Relaxed structures: AlBN2

Hydrostatic pressure was applied to AlBN2. The atoms and the lattice relaxed at each pressure.

AlBN2 (C2/m), unstable to distortion according to a learned potential, relaxed in LDA (SIESTA):
{"group": "C2/m", "cell": {"a": 12.512, "b": 2.732, "c": 4.986, "beta": 109.99}, "sites": [["Al", "4i", 0.1374, 0.5, 0.6787], ["B", "4i", 0.1278, 0, 0.1742], ["N", "4i", 0.1179, 0, 0.4498], ["N", "4i", 0.1377, 0.5, 0.0417]]}

AlBN2 (C2/m), at 1.5 GPa, relaxed in rev-vdW-DF2 (VASP):
{"group": "C2/m", "cell": {"a": 12.817, "b": 2.746, "c": 5.011, "beta": 109.59}, "sites": [["Al", "4i", 0.134, 0.5, 0.6812], ["B", "4i", 0.1275, 0, 0.1797], ["N", "4i", 0.1173, 0, 0.453], ["N", "4i", 0.1364, 0.5, 0.0456]]}

AlBN2 (C2/m), at 1.5 GPa, relaxed in LDA (SIESTA):
{"group": "C2/m", "cell": {"a": 12.217, "b": 2.722, "c": 4.984, "beta": 110.93}, "sites": [["Al", "4i", 0.1386, 0.5, 0.6793], ["B", "4i", 0.1268, 0, 0.1733], ["N", "4i", 0.1155, 0, 0.4466], ["N", "4i", 0.1387, 0.5, 0.0425]]}

AlBN2 (C2/m), at 3 GPa, relaxed in rev-vdW-DF2 (VASP):
{"group": "C2/m", "cell": {"a": 12.481, "b": 2.735, "c": 5.01, "beta": 110.63}, "sites": [["Al", "4i", 0.1359, 0.5, 0.6815], ["B", "4i", 0.127, 0, 0.1785], ["N", "4i", 0.1154, 0, 0.4494], ["N", "4i", 0.1378, 0.5, 0.046]]}

AlBN2 (C2/m), at 3 GPa, relaxed in LDA (SIESTA):
{"group": "C2/m", "cell": {"a": 11.981, "b": 2.712, "c": 4.983, "beta": 111.74}, "sites": [["Al", "4i", 0.1399, 0.5, 0.6799], ["B", "4i", 0.1259, 0, 0.1723], ["N", "4i", 0.1135, 0, 0.4437], ["N", "4i", 0.1397, 0.5, 0.0433]]}

AlBN2 (C2/m), at 4.5 GPa, relaxed in rev-vdW-DF2 (VASP):
{"group": "C2/m", "cell": {"a": 12.219, "b": 2.726, "c": 5.009, "beta": 111.5}, "sites": [["Al", "4i", 0.1379, 0.5, 0.6821], ["B", "4i", 0.1264, 0, 0.1774], ["N", "4i", 0.1136, 0, 0.4461], ["N", "4i", 0.1391, 0.5, 0.0466]]}

AlBN2 (C2/m), at 4.5 GPa, relaxed in LDA (SIESTA):
{"group": "C2/m", "cell": {"a": 11.795, "b": 2.703, "c": 4.982, "beta": 112.42}, "sites": [["Al", "4i", 0.1411, 0.5, 0.6806], ["B", "4i", 0.1251, 0, 0.1716], ["N", "4i", 0.1117, 0, 0.4412], ["N", "4i", 0.1407, 0.5, 0.0442]]}
